Relaxed structures from a DFT study of P on F's site in MgF2 (P42/mnm)

They can include metastable forms and reference structures, such as a clean host or a free molecule. Learned potentials proposed many of the starting structures, and made any amorphous part.

A periodic cell (F51Mg26P, charge +2), relaxed in r2SCAN:
78
Lattice="9.2388 0 -3.0447 0 4.6194 -9.1341 4.6194 9.2388 0" pbc="T T T"
F 10.202 8.233 -10.664
F 10.316 13.048 -10.721
F 8.356 10.01 -10.624
Mg 11.528 11.429 -10.626
Mg 6.896 7.116 -10.519
F 8.096 5.557 -10.401
F 10.652 6.037 -9.162
F 8.008 12.402 -9.152
F 12.539 12.423 -9.195
Mg 4.712 4.659 -9.129
P 0.937 5.019 -9.129
F 5.955 6.161 -9.074
F 3.249 7.802 -9.12
Mg 9.327 9.17 -9.092
Mg 4.644 9.279 -9.1
F 10.623 10.64 -9.113
F 6.038 10.72 -9.107
Mg 9.197 4.686 -9.031
F 7.884 7.866 -9.039
F 1.218 3.96 -7.82
F 5.608 3.781 -7.62
F 3.731 5.525 -7.61
F 5.582 8.391 -7.587
F 3.682 10.074 -7.587
F 8.385 10.078 -7.599
F 12.956 10.184 -7.642
Mg 7.107 11.485 -7.613
Mg 11.566 11.578 -7.635
F 8.319 5.554 -7.539
Mg 2.493 7.012 -7.504
Mg 6.953 6.971 -7.531
F 10.239 8.332 -7.55
F 3.275 3.226 -6.103
F 7.86 3.262 -6.136
Mg 9.249 4.62 -6.056
Mg 4.647 4.654 -6.089
F 10.627 6.011 -6.079
Mg 9.297 9.247 -6.059
Mg 4.687 9.28 -6.072
F 6.022 10.741 -6.139
F 10.561 10.758 -6.111
F 6.009 6.079 -6.043
F 7.921 7.83 -6.001
F 3.304 7.863 -5.989
F 12.703 10.166 -4.795
Mg 6.877 2.487 -4.664
Mg 2.323 2.335 -4.586
F 0.931 3.739 -4.564
F 3.701 5.544 -4.576
Mg 11.512 6.817 -4.562
F 10.176 3.636 -4.536
F 5.552 3.827 -4.525
F 8.303 5.46 -4.509
Mg 2.344 6.926 -4.524
Mg 6.945 6.93 -4.528
F 5.604 8.407 -4.523
F 10.303 8.419 -4.479
F 8.336 10.149 -4.549
F 3.285 3.244 -3.106
Mg 4.578 9.294 -3.108
Mg 7.701 0.247 -3.024
F 1.418 1.416 -2.983
F 6.11 1.38 -3.032
F 7.875 3.108 -3.028
Mg 9.255 4.541 -3.028
Mg 4.606 4.718 -3.041
F 10.58 5.975 -3.023
F 5.985 6.133 -2.959
F 12.454 7.636 -3.03
F 3.316 7.778 -2.959
F 7.901 7.79 -2.99
Mg 9.178 9.238 -3.042
Mg 2.466 2.401 -1.589
F 3.765 0.927 -1.522
F 5.534 3.81 -1.527
F 3.659 5.462 -1.486
Mg 7.078 6.825 -1.484
F 5.824 8.563 -1.296

A periodic cell (F51Mg26P, charge +4), relaxed in r2SCAN:
78
Lattice="9.2388 0 -3.0447 0 4.6194 -9.1341 4.6194 9.2388 0" pbc="T T T"
P 10.286 6.435 -10.886
F 8.744 5.924 -10.747
Mg 6.675 7.122 -10.655
Mg 11.349 11.415 -10.65
F 10.148 12.946 -10.659
F 10.032 7.977 -10.593
F 8.284 10.031 -10.633
F 10.562 6.069 -9.364
Mg 4.597 4.469 -9.163
F 7.84 7.771 -9.187
Mg 4.513 9.473 -9.186
F 7.879 12.323 -9.152
F 12.347 12.311 -9.182
F 3.349 7.788 -9.089
F 10.517 10.565 -9.1
F 5.855 10.87 -9.141
Mg 9.279 4.048 -8.969
F 5.8 6.188 -9
Mg 9.083 9.3 -9.006
F 8.401 5.345 -7.778
F 0.88 3.873 -7.678
F 10.139 8.292 -7.671
F 5.561 3.702 -7.62
F 3.605 5.3 -7.627
Mg 7.184 6.835 -7.629
Mg 4.341 7.004 -7.607
F 5.54 8.486 -7.642
F 3.58 10.111 -7.6
F 12.883 10.145 -7.57
Mg 11.466 11.481 -7.566
Mg 6.948 11.557 -7.618
F 8.192 10.072 -7.509
F 5.786 6.185 -6.329
F 10.598 6.054 -6.188
F 7.882 3.148 -6.097
F 3.222 3.159 -6.089
Mg 4.64 4.465 -6.06
Mg 9.272 4.567 -6.076
F 3.368 7.804 -6.131
F 7.882 7.767 -6.123
Mg 9.254 9.194 -6.051
Mg 4.587 9.431 -6.052
F 5.821 10.93 -6.105
F 10.609 10.611 -6.037
F 3.683 5.545 -4.665
F 8.188 5.517 -4.741
Mg 11.395 6.872 -4.596
Mg 6.884 7.024 -4.599
F 5.571 8.473 -4.625
F 8.293 10.069 -4.562
Mg 2.4 2.261 -4.535
Mg 6.947 2.262 -4.547
F 5.596 3.736 -4.548
Mg 2.457 7.072 -4.498
F 10.145 8.329 -4.542
F 8.432 0.876 -4.413
F 1.08 3.7 -4.427
F 10.139 3.675 -4.449
Mg 8.994 4.739 -3.189
F 3.353 3.219 -3.086
Mg 4.601 4.718 -3.104
F 10.489 5.928 -3.052
F 6 6.078 -3.107
F 7.916 7.75 -3.07
Mg 4.672 9.333 -3.057
F 6.032 1.387 -2.958
F 1.44 1.478 -2.984
F 7.797 3.226 -3
F 12.312 7.659 -3.004
Mg 9.217 9.227 -3.032
F 3.271 7.892 -2.94
Mg 2.46 2.446 -1.587
F 3.574 5.541 -1.595
Mg 6.966 6.901 -1.58
F 5.685 8.379 -1.637
F 3.658 0.887 -1.454
F 5.474 3.93 -1.489
Mg 4.528 8.73 -0.226

A periodic cell (F51Mg26P, charge +1, atomic moments summing to 0.6 μB), relaxed in r2SCAN:
78
Lattice="9.2388 0 -3.0447 0 4.6194 -9.1341 4.6194 9.2388 0" pbc="T T T"
Mg 13.651 13.795 -12.108
F 9.907 8.073 -10.808
Mg 6.856 6.936 -10.659
F 8.341 10.122 -10.655
Mg 11.511 11.461 -10.664
F 10.158 12.901 -10.698
F 8.03 5.351 -10.548
F 3.498 7.995 -9.435
Mg 4.716 4.51 -9.164
Mg 4.715 9.453 -9.248
F 10.639 10.518 -9.157
Mg 9.166 4.544 -9.101
F 5.892 6.097 -9.105
F 7.794 7.821 -9.123
Mg 9.166 9.224 -9.086
F 6.099 10.709 -9.112
F 12.459 12.314 -9.142
F 7.897 12.444 -9.137
F 10.456 5.969 -8.911
P 1.335 6.526 -8.307
Mg 3.628 7.198 -7.7
F 5.603 3.633 -7.623
F 3.878 5.353 -7.603
F 8.211 5.421 -7.592
Mg 6.957 6.888 -7.608
Mg 11.522 6.909 -7.617
F 5.364 8.226 -7.609
F 10.115 8.324 -7.609
F 3.715 10.077 -7.635
F 8.31 10.158 -7.594
Mg 11.557 11.473 -7.592
Mg 6.975 11.618 -7.596
F 5.489 12.934 -7.608
F 12.978 10.163 -7.532
F 3.254 3.207 -6.065
F 7.831 3.17 -6.059
Mg 4.703 4.52 -6.059
Mg 9.214 4.578 -6.115
F 10.605 5.986 -6.09
F 5.964 6.059 -6.102
F 7.798 7.856 -6.123
Mg 9.22 9.229 -6.079
F 10.607 10.617 -6.077
F 6.041 10.663 -6.124
F 3.295 7.913 -5.979
Mg 4.647 9.361 -5.998
Mg 2.31 2.304 -4.572
Mg 6.902 2.27 -4.564
F 0.863 3.629 -4.554
F 10.139 3.717 -4.567
F 3.738 5.543 -4.62
F 8.27 5.543 -4.638
Mg 11.489 6.907 -4.599
Mg 6.908 6.971 -4.582
F 10.115 8.311 -4.56
F 8.3 10.132 -4.562
F 5.581 3.719 -4.541
F 5.568 8.396 -4.538
F 12.878 10.091 -4.532
F 7.802 3.188 -3.061
F 3.266 3.262 -3.12
Mg 4.644 4.682 -3.088
Mg 9.105 4.663 -3.135
F 10.608 5.926 -3.051
F 1.423 1.414 -3.003
F 5.943 1.418 -3.035
F 6.029 6.089 -3.047
F 12.407 7.72 -3.047
F 3.2 7.842 -3.046
F 7.851 7.838 -3.048
Mg 4.629 9.227 -2.981
Mg 9.212 9.241 -3.045
Mg 2.398 2.417 -1.616
F 5.64 3.854 -1.574
F 3.746 5.629 -1.602
F 3.674 0.888 -1.466
Mg 6.955 6.98 -1.526
F 5.544 8.393 -1.418

A periodic cell (F127Mg64P, charge -2), relaxed in r2SCAN:
192
Lattice="-9.2388 -9.2388 0 9.2388 -9.2388 0 0 -9.2388 12.1788" pbc="T T T"
F -1.887 -14.808 0.006
Mg 0.081 -13.968 0.001
F 1.361 -12.372 -0.001
F -3.224 -7.833 -0.001
F 1.404 -3.261 -0.001
F -1.421 -1.62 0.001
Mg -2.149 -16.184 1.456
Mg 2.261 -16.067 1.542
F -5.509 -12.97 1.502
F -0.876 -12.912 1.546
F 3.731 -12.936 1.542
Mg -6.915 -11.578 1.51
Mg -2.294 -11.55 1.509
Mg 2.293 -11.569 1.537
F -8.372 -10.262 1.536
F 5.519 -10.192 1.532
F -3.701 -10.124 1.52
F 0.936 -10.107 1.526
F -5.557 -8.326 1.533
F -0.909 -8.332 1.527
F 3.709 -8.342 1.517
Mg -2.308 -6.936 1.526
Mg 2.34 -6.926 1.518
F -3.658 -5.504 1.541
F 0.924 -5.542 1.523
F -0.931 -3.781 1.535
F -3.762 -14.84 1.614
Mg 6.914 -11.593 1.562
F -1.333 -17.99 1.723
F 1.305 -14.318 1.776
Mg -0.004 -18.5 3.016
F -1.324 -15.258 3.047
Mg -4.616 -13.866 3.043
F -7.82 -12.494 3.049
F -3.222 -12.444 3.038
F -6.008 -10.652 3.034
F -1.386 -10.63 3.047
Mg -4.638 -9.218 3.034
Mg 4.656 -9.22 3.032
F 1.401 -7.828 3.038
Mg 0.008 -4.636 3.049
F 1.399 -17.09 3.142
F -3.274 -17.008 3.078
F 3.325 -15.327 3.108
Mg 4.617 -13.872 3.05
Mg 0.03 -13.776 3.072
F 5.999 -12.477 3.084
F 7.912 -10.811 3.117
F 3.257 -10.626 3.054
Mg 0.018 -9.24 3.052
F -3.221 -7.828 3.056
F -1.377 -6.046 3.056
F 3.206 -6.017 3.065
F 1.324 -12.257 3.152
Mg -2.294 -16.156 4.532
Mg -6.924 -11.544 4.548
Mg -2.311 -11.54 4.549
F 0.924 -19.391 4.572
F -0.933 -17.597 4.569
F 3.719 -17.582 4.595
Mg 2.321 -16.167 4.577
F -3.682 -14.735 4.582
F 0.957 -14.721 4.594
F 5.561 -14.747 4.589
F 3.696 -12.952 4.576
F 8.316 -13.003 4.589
F -5.529 -12.949 4.562
F -0.932 -12.95 4.599
Mg 6.935 -11.577 4.594
Mg 2.341 -11.492 4.596
F -3.693 -10.13 4.553
F 0.948 -10.078 4.606
F 5.559 -10.143 4.568
F 3.701 -8.35 4.572
F -0.915 -8.334 4.569
Mg -2.3 -6.926 4.58
Mg 2.314 -6.942 4.563
F 0.926 -5.532 4.569
F 1.404 -21.671 6.071
F -1.389 -19.889 6.106
Mg -4.59 -18.473 6.082
Mg -0.003 -18.466 6.066
F -3.213 -17.061 6.078
F 1.39 -17.057 6.093
F 6.026 -17.061 6.098
F -5.995 -15.268 6.067
F -1.368 -15.279 6.074
F 3.243 -15.27 6.105
Mg -9.219 -13.861 6.089
Mg -4.618 -13.852 6.083
Mg 0.022 -13.863 6.087
Mg 4.618 -13.853 6.092
F -3.239 -12.436 6.068
F 1.405 -12.434 6.103
F 5.998 -12.437 6.106
F -5.979 -10.642 6.058
F -1.387 -10.648 6.068
F 3.26 -10.642 6.117
Mg -4.589 -9.234 6.092
Mg -0.003 -9.224 6.11
F 1.39 -7.814 6.08
F -1.37 -6.038 6.101
F -0.932 -22.189 7.577
Mg -2.312 -20.78 7.625
Mg 2.342 -20.731 7.579
F -3.693 -19.37 7.62
F 0.949 -19.318 7.568
F -5.518 -17.581 7.578
F -0.915 -17.574 7.606
F 3.703 -17.59 7.602
Mg -6.916 -16.164 7.594
Mg -2.299 -16.165 7.596
Mg 2.316 -16.182 7.611
Mg 6.946 -16.155 7.644
F 0.926 -14.774 7.607
F -8.279 -14.718 7.58
F -3.674 -14.745 7.585
F 5.557 -14.734 7.591
F -5.54 -12.951 7.598
F -0.922 -13.006 7.586
F 3.708 -12.95 7.614
Mg -2.3 -11.577 7.58
Mg 2.314 -11.544 7.627
F 0.924 -10.151 7.603
F -3.678 -10.144 7.606
F -0.932 -8.357 7.609
F 1.321 -21.492 9.021
F -7.835 -17.091 9.025
Mg 0.034 -23.017 9.106
F -3.222 -21.683 9.137
F -1.386 -19.871 9.128
F 3.256 -19.864 9.12
Mg -4.638 -18.458 9.139
Mg 0.019 -18.48 9.123
Mg 4.658 -18.458 9.143
F -3.22 -17.068 9.118
F 1.402 -17.069 9.136
F 5.966 -17.007 9.098
F -5.908 -15.325 9.061
F -1.377 -15.286 9.121
F 3.208 -15.257 9.109
F 7.917 -15.257 9.128
Mg -4.618 -13.869 9.123
Mg 0.008 -13.874 9.127
Mg 4.625 -13.868 9.133
F -3.236 -12.476 9.091
F 1.42 -12.494 9.127
F -1.322 -10.813 9.056
F 3.23 -10.653 9.141
Mg 0 -9.259 9.162
F 1.319 -23.547 10.396
F 7.899 -18.003 10.454
F -0.876 -22.154 10.631
F 3.735 -22.174 10.632
Mg 2.292 -20.811 10.638
F 5.519 -19.432 10.644
F 0.935 -19.348 10.65
F -5.552 -17.561 10.639
F -0.907 -17.571 10.647
Mg -6.969 -16.062 10.624
F 5.484 -14.836 10.563
F -3.658 -14.744 10.634
F -0.93 -13.019 10.643
Mg -2.321 -11.589 10.613
F 0.866 -10.265 10.642
Mg -2.293 -20.791 10.666
F -3.701 -19.364 10.653
F 3.71 -17.581 10.659
Mg -2.308 -16.177 10.65
Mg 2.341 -16.166 10.656
Mg 7.105 -16.186 10.726
F 0.924 -14.781 10.652
F 3.73 -12.971 10.672
Mg 2.324 -11.579 10.666
P 0.462 -25.676 12.169
Mg -4.488 -23.185 12.176
F -3.24 -21.65 12.178
F -6.017 -19.891 12.177
F -1.39 -19.854 12.177
F 3.229 -19.888 12.177
Mg 0.02 -18.473 12.177
Mg 4.647 -18.492 12.177
Mg -4.661 -18.447 12.176
F 1.403 -17.058 12.176
F 6.015 -17.073 12.177
F -5.862 -15.295 12.177
F -1.38 -15.293 12.177
F 3.245 -15.267 12.176
Mg -4.608 -13.855 12.177
Mg -0.001 -13.881 12.177
F -3.237 -12.489 12.176
Mg -0.188 -9.425 12.178

A periodic cell (F127Mg64P, atomic moments summing to 1 μB), relaxed in r2SCAN:
192
Lattice="-9.2388 -9.2388 0 9.2388 -9.2388 0 0 -9.2388 12.1788" pbc="T T T"
P 1.254 -17.181 0.003
F -1.372 -15.312 0.002
Mg 0.02 -13.876 0.002
F -3.228 -12.464 0.002
F 1.395 -12.452 0
F 5.979 -12.488 0.001
F 3.211 -10.669 0.002
F -6.064 -10.603 0.002
F -1.402 -10.646 0.002
Mg 4.593 -9.269 0.001
Mg -4.63 -9.211 0.002
Mg -0.006 -9.246 0.002
F -3.212 -7.829 0.001
F 1.39 -7.848 0.001
F 5.965 -7.846 0.001
F -1.415 -6.026 0.002
F 3.216 -6.029 0.001
F -5.891 -5.912 0
Mg -4.577 -4.578 0.001
Mg -0.02 -4.639 0.002
Mg 4.614 -4.626 0.002
F 1.398 -3.263 0.002
F -1.6 -1.615 0.002
Mg -0.33 -0.335 0.001
Mg -2.341 -16.203 1.526
F -3.709 -14.773 1.516
F -0.923 -12.968 1.517
F -5.532 -12.946 1.516
Mg -6.953 -11.57 1.526
Mg -2.317 -11.555 1.515
Mg 2.297 -11.559 1.533
F -3.72 -10.151 1.516
F 0.903 -10.156 1.524
F 5.493 -10.184 1.538
F 3.687 -8.35 1.522
F -0.915 -8.336 1.524
Mg -2.31 -6.932 1.534
Mg 2.301 -6.94 1.519
F 0.9 -5.544 1.523
F -0.943 -3.747 1.539
F -1.129 -17.752 1.576
Mg 2.533 -15.947 1.631
F 1.007 -14.661 1.573
F 3.712 -12.956 1.564
Mg 6.858 -11.621 1.59
F -8.498 -10.354 1.573
F -5.428 -8.236 1.571
F -3.702 -5.513 1.565
Mg -0.012 -18.489 3.037
F 1.425 -17.052 3.041
F -1.383 -15.291 3.021
Mg -4.624 -13.862 3.034
F -3.225 -12.461 3.034
F -6.042 -10.618 3.023
F -1.404 -10.646 3.037
Mg -0.005 -9.245 3.047
F 1.39 -7.846 3.038
F 3.217 -6.026 3.034
F -3.277 -17.062 3.065
Mg -0.011 -13.853 3.057
Mg 4.646 -13.832 3.105
F -7.82 -12.505 3.063
F 6.005 -12.468 3.111
F 1.384 -12.443 3.07
F 7.805 -10.679 3.084
F 3.207 -10.648 3.055
Mg -4.607 -9.243 3.057
Mg 4.6 -9.25 3.053
F -3.201 -7.845 3.068
F -1.396 -6.03 3.057
Mg -0.001 -4.632 3.053
F 3.279 -15.204 3.203
Mg 2.303 -6.937 4.55
F 0.905 -19.388 4.566
F -0.914 -17.576 4.565
F 3.709 -17.571 4.578
Mg -2.313 -16.176 4.558
Mg 2.288 -16.19 4.614
F -3.703 -14.765 4.551
F 0.905 -14.772 4.577
F 5.554 -14.758 4.609
F -0.924 -12.959 4.57
F 8.323 -12.96 4.579
F -5.527 -12.942 4.551
F 3.716 -12.928 4.61
Mg -2.315 -11.554 4.553
Mg -6.933 -11.547 4.558
Mg 2.304 -11.546 4.585
Mg 6.931 -11.548 4.611
F -3.713 -10.157 4.57
F 0.905 -10.152 4.57
F 5.517 -10.157 4.579
F -0.913 -8.336 4.57
F 3.689 -8.343 4.572
Mg -2.301 -6.931 4.585
F 0.905 -5.542 4.572
F 1.393 -21.696 6.081
F -1.401 -19.88 6.116
F 3.209 -19.871 6.075
Mg -0.007 -18.484 6.091
Mg 4.615 -18.48 6.093
F -3.224 -17.084 6.083
F 1.388 -17.089 6.114
F -6.022 -15.264 6.063
F -1.394 -15.272 6.074
F 3.215 -15.265 6.12
Mg -4.622 -13.86 6.064
Mg -0.003 -13.865 6.093
Mg 4.616 -13.863 6.118
F -3.223 -12.459 6.066
F 1.392 -12.461 6.101
F 6.015 -12.461 6.115
F -1.399 -10.641 6.067
F 3.209 -10.636 6.107
Mg -0.005 -9.245 6.091
Mg 4.613 -9.242 6.09
F -3.22 -7.845 6.099
F 1.389 -7.849 6.068
F -1.392 -6.031 6.107
Mg 0 -4.625 6.09
F -0.923 -22.197 7.612
Mg -2.317 -20.794 7.63
Mg 2.305 -20.781 7.597
F -3.715 -19.396 7.614
F 0.903 -19.39 7.612
F -5.532 -17.572 7.606
F -0.915 -17.575 7.612
F 3.69 -17.581 7.61
Mg -6.95 -16.189 7.567
Mg -2.304 -16.17 7.598
Mg 2.302 -16.177 7.632
Mg 6.929 -16.175 7.623
F -8.332 -14.77 7.606
F -3.684 -14.756 7.571
F 0.903 -14.785 7.61
F 5.536 -14.767 7.631
F -0.917 -12.962 7.604
F -5.522 -12.926 7.571
F 3.711 -12.945 7.632
Mg -2.308 -11.547 7.571
Mg 2.305 -11.55 7.624
F -3.721 -10.156 7.604
F 0.906 -10.15 7.617
F -0.911 -8.337 7.616
F -5.96 -15.204 8.98
Mg -0.011 -23.089 9.125
F -3.226 -21.701 9.148
F 1.384 -21.679 9.111
F -1.404 -19.886 9.146
F 3.206 -19.884 9.126
Mg -4.608 -18.483 9.126
Mg -0.007 -18.483 9.135
Mg 4.602 -18.487 9.13
F -7.813 -17.05 9.142
F -3.204 -17.083 9.114
F 1.39 -17.085 9.143
F 5.964 -17.061 9.116
F -1.397 -15.27 9.125
F 3.217 -15.266 9.148
Mg -0.003 -13.873 9.129
Mg 4.615 -13.864 9.148
Mg -4.593 -13.831 9.077
F -3.234 -12.467 9.07
F 1.419 -12.506 9.12
F -1.433 -10.68 9.098
Mg -0.011 -9.25 9.145
F 7.857 -15.29 9.161
F 3.196 -10.62 9.16
F 1.006 -23.9 10.609
F 3.713 -22.193 10.617
Mg 2.298 -20.797 10.648
F 5.493 -19.423 10.643
F 8.111 -17.751 10.607
F -5.429 -17.476 10.613
Mg -2.311 -16.171 10.649
Mg -6.708 -15.949 10.55
F -3.701 -14.75 10.616
F -0.943 -12.987 10.643
Mg -2.381 -11.621 10.592
F 0.741 -10.354 10.61
F -0.923 -22.207 10.667
Mg -2.317 -20.795 10.667
F -3.719 -19.39 10.667
F 0.903 -19.394 10.657
F -0.917 -17.575 10.658
F 3.687 -17.589 10.66
Mg 2.3 -16.179 10.663
Mg 6.899 -16.202 10.656
F 0.899 -14.783 10.659
F 5.531 -14.773 10.666
F 3.707 -12.947 10.667
Mg 2.286 -11.571 10.658

A periodic cell (F127Mg64P, charge +2), relaxed in r2SCAN:
192
Lattice="-9.2388 -9.2388 0 9.2388 -9.2388 0 0 -9.2388 12.1788" pbc="T T T"
F -3.18 -12.479 0.01
F 1.419 -12.542 0.004
F 6.062 -12.403 0.002
F -1.358 -10.703 0.012
F 3.237 -10.706 0
Mg -4.521 -9.398 0.027
Mg 0.016 -9.268 0.003
Mg 4.606 -9.254 0.004
F 5.998 -7.844 0.011
Mg 0.006 -4.613 0
Mg 4.611 -4.614 0
Mg -0.082 -13.817 0.085
Mg 4.684 -13.666 0.137
F 3.44 -15.174 0.256
F -8.27 -10.015 1.435
F -5.558 -8.347 1.449
F -0.873 -17.52 1.489
Mg -2.333 -16.165 1.525
F -3.7 -14.754 1.51
F 0.954 -14.847 1.456
F -5.538 -12.933 1.508
Mg -6.943 -11.532 1.513
F 0.907 -10.165 1.521
F 5.544 -10.151 1.518
F -0.951 -8.351 1.492
F 3.693 -8.353 1.518
Mg -2.303 -6.907 1.537
Mg 2.311 -6.932 1.508
F 0.915 -5.523 1.507
F -0.914 -3.712 1.517
F -0.898 -12.969 1.592
F 3.734 -12.89 1.623
Mg -2.289 -11.568 1.551
Mg 2.302 -11.537 1.551
Mg 6.971 -11.517 1.551
F -3.664 -10.152 1.567
F -3.63 -5.433 1.574
Mg 2.486 -16.057 1.717
Mg 0.043 -18.43 3.037
F -3.213 -17.083 3.04
F -1.369 -15.277 3.029
Mg -4.622 -13.851 3.021
F 1.414 -12.494 3.049
F -7.863 -12.418 3.022
F -6.023 -10.616 3.022
F -1.378 -10.646 3.048
F 7.899 -10.601 3.03
Mg -0.004 -9.233 3.036
Mg 4.623 -9.241 3.041
F -3.256 -7.806 3.026
F 1.387 -7.838 3.023
F 3.229 -6.024 3.02
Mg 0.01 -4.617 3.031
F 1.459 -17.025 3.055
Mg 0.018 -13.887 3.091
Mg 4.692 -13.794 3.131
F -3.215 -12.456 3.05
F 6.058 -12.406 3.059
F 3.215 -10.63 3.061
Mg -4.616 -9.242 3.066
F -1.376 -6.034 3.051
F 3.308 -15.203 3.187
F -3.69 -14.762 4.532
F -5.537 -12.94 4.532
Mg 2.316 -6.935 4.524
F 0.934 -5.53 4.548
F 0.936 -19.349 4.557
F 3.711 -17.568 4.57
F -0.89 -17.549 4.561
Mg -2.306 -16.17 4.561
F 0.936 -14.777 4.588
F 5.58 -14.739 4.61
F -0.902 -12.96 4.579
F 3.731 -12.917 4.614
F 8.342 -12.947 4.551
Mg -6.932 -11.538 4.553
Mg -2.288 -11.543 4.562
Mg 2.312 -11.544 4.579
Mg 6.971 -11.514 4.569
F -3.692 -10.142 4.568
F 0.921 -10.138 4.561
F 5.553 -10.128 4.564
F -0.911 -8.331 4.559
F 3.705 -8.329 4.563
Mg -2.303 -6.93 4.572
Mg 2.334 -16.164 4.657
F -5.979 -15.251 6.035
Mg -4.597 -13.843 6.023
Mg 0.015 -4.638 6.046
F -1.365 -19.87 6.086
Mg 0.005 -18.462 6.092
F -3.247 -17.055 6.101
F 1.396 -17.07 6.128
F -1.387 -15.272 6.085
F 3.247 -15.255 6.141
Mg 0.006 -13.865 6.104
Mg 4.639 -13.842 6.119
F -7.841 -12.468 6.078
F -3.218 -12.45 6.064
F 1.387 -12.444 6.099
F 6.039 -12.441 6.077
F -6.022 -10.637 6.075
F -1.375 -10.643 6.099
F 3.215 -10.621 6.105
Mg -4.616 -9.248 6.095
Mg 0.012 -9.23 6.069
Mg 4.615 -9.236 6.069
F -3.223 -7.842 6.084
F 1.418 -7.82 6.104
F -1.365 -6.045 6.101
Mg -6.846 -16.119 7.527
F -5.536 -12.923 7.537
F -0.904 -22.2 7.552
Mg -2.283 -20.798 7.583
Mg 2.296 -20.782 7.587
F -3.659 -19.39 7.559
F 0.914 -19.397 7.614
F -0.94 -17.582 7.64
F 3.689 -17.599 7.616
Mg -2.312 -16.155 7.599
Mg 2.317 -16.17 7.646
Mg 6.911 -16.175 7.599
F -8.303 -14.799 7.638
F 0.915 -14.767 7.63
F -3.677 -14.713 7.587
F 5.556 -14.749 7.627
F -0.931 -12.974 7.612
F 3.714 -12.938 7.628
Mg -2.319 -11.573 7.574
Mg 2.307 -11.553 7.607
F -3.708 -10.168 7.614
F 0.943 -10.09 7.637
F -0.911 -8.337 7.61
F -5.553 -17.598 7.678
Mg -0.068 -23.069 9.045
F -5.875 -15.234 9.005
Mg -4.6 -13.715 9.024
F 1.421 -21.785 9.147
F -3.181 -21.714 9.123
F -1.356 -19.933 9.125
F 3.231 -19.947 9.139
Mg -4.524 -18.632 9.092
Mg 0.017 -18.503 9.131
Mg 4.601 -18.498 9.13
F 5.97 -17.068 9.104
F -1.419 -15.258 9.142
F 7.854 -15.289 9.145
Mg 0 -13.857 9.135
Mg 4.618 -13.854 9.136
F 1.364 -12.425 9.135
F -1.413 -10.727 9.105
F 3.246 -10.681 9.132
Mg -0.134 -9.349 9.092
F 1.389 -17.087 9.151
F -3.298 -17.028 9.184
F 3.23 -15.266 9.153
F -3.214 -12.443 9.151
F -8.072 -16.979 9.335
F -5.39 -17.807 10.644
F 8.131 -17.7 10.576
Mg 6.845 -16.186 10.644
Mg 2.306 -11.562 10.65
F 0.926 -10.074 10.63
F 0.75 -24.213 10.701
F 3.714 -22.27 10.675
F -0.847 -22.243 10.651
Mg -2.249 -20.848 10.653
Mg 2.307 -20.816 10.661
F -3.6 -19.453 10.654
F 0.916 -19.432 10.659
F 5.532 -19.394 10.654
F -0.919 -17.628 10.66
F 3.692 -17.601 10.659
Mg -2.207 -16.194 10.655
Mg 2.31 -16.175 10.664
Mg -5.41 -15.95 10.721
F -3.817 -14.836 10.671
F 0.901 -14.77 10.657
F 5.53 -14.749 10.657
F -0.934 -12.966 10.658
F 3.709 -12.944 10.656
Mg -2.297 -11.536 10.655
P -7.786 -16.508 10.946
Mg 9.123 -18.478 12.137
F -3.322 -17.01 12.129
F -1.404 -24.513 12.158
F -5.994 -19.912 12.167
F 1.385 -17.088 12.175
F -1.417 -15.257 12.171
F 3.223 -15.264 12.172
F 1.366 -12.416 12.168
F -1.385 -10.66 12.177
